Crystal record: SrGaB2S5O (P1)

SrGaB2S5O was modelled from SrInB2O6 (R-3) by replacing In by Ga, then replacing 83.3% of the O by S in an ordered pattern.

How was it computed?
r2SCAN: meta-GGA DFT, gave the structure
HSE06: hybrid DFT, relaxed for itself

Computing times, on virtual CPUs of a shared AMD EPYC server
Method | k-points | One run
r2SCAN | 8×8×8 | 4.1 min on 2 CPUs
HSE06 | 8×8×8 | 90 s on 12 CPUs
One run is the wall time to compute the 10-atom cell from scratch, at fixed geometry with those k-points, plus any analysis of its bands, orbitals and charges, which differs between methods.

The cell's proportions changed by 25% as it relaxed. A machine-learned potential finds that this structure, once disturbed, distorts and gains at least 63 meV per atom. The formation energy's elemental references include the S8 molecule. HSE06 tends to make a metal's bands too wide and its moments too large, so a GGA is often nearer to measurement. The density of states is a broadened average over interpolated bands, and can be 20% or more from the value at the Fermi level itself.

Where are the atoms?
The crystal is triclinic (P1). Its primitive cell in JSON:
{"lattice_angstrom": [[3.0928, -4.5869, -0.1967], [3.0226, 4.5465, -0.3138], [-3.6321, -1.58, 7.1681]], "species": ["B", "B", "O", "S", "S", "S", "S", "S", "Sr", "Ga"], "fractional": [[0.2859, 0.4865, 0.6955], [0.76, 0.5162, 0.2936], [0.4856, 0.4085, 0.6664], [0.4295, 0.5152, 0.2918], [0.3542, 0.8807, 0.7552], [0.7299, 0.1762, 0.2917], [0.9817, 0.2857, 0.7507], [0.0407, 0.8007, 0.2818], [0.9223, 0.9032, 0.9358], [0.5103, 0.027, 0.5374]]}

What does the calculation predict?
Property | Method and value
Formation energy (eV/atom) | r2SCAN gives −1.093, HSE06 gives −0.982
Volume per atom (Å³) | r2SCAN gives 19.11, HSE06 gives 19.16
Density of states within 0.4 eV of E_F (states/eV per atom) | r2SCAN gives 0.19, HSE06 gives 0.15

It has no band gap in r2SCAN, and the states at the Fermi level are mainly S p. It has none in HSE06 either. The machine-learned potential SevenNet-0 has no result, as it relaxes the crystal to another structure.

What is known of its stability?
At 0 K, r2SCAN finds no imaginary vibration at the zone centre.